Relaxed structures: InAlSb2

In InAlSb2, every Sb atom was replaced by N, P or Bi. Each began in the structure of InAlSb2, and the atoms and the lattice relaxed within its symmetry.

InAlSb2 (R-3m), unstable to distortion according to a learned potential, relaxed in PBEsol:
{"group": "R-3m", "cell": {"a": 4.105, "c": 20.792}, "sites": [["Al", "3b", 0, 0, 0.5], ["In", "3a", 0, 0, 0], ["Sb", "6c", 0, 0, 0.2415]]}

InAlBi2 (R-3m), held on the lattice of InAlSb2, relaxed in PBEsol:
{"group": "R-3m", "cell": {"a": 4.103, "c": 20.821}, "sites": [["Al", "3b", 0, 0, 0.5], ["Bi", "6c", 0, 0, 0.2423], ["In", "3a", 0, 0, 0]]}
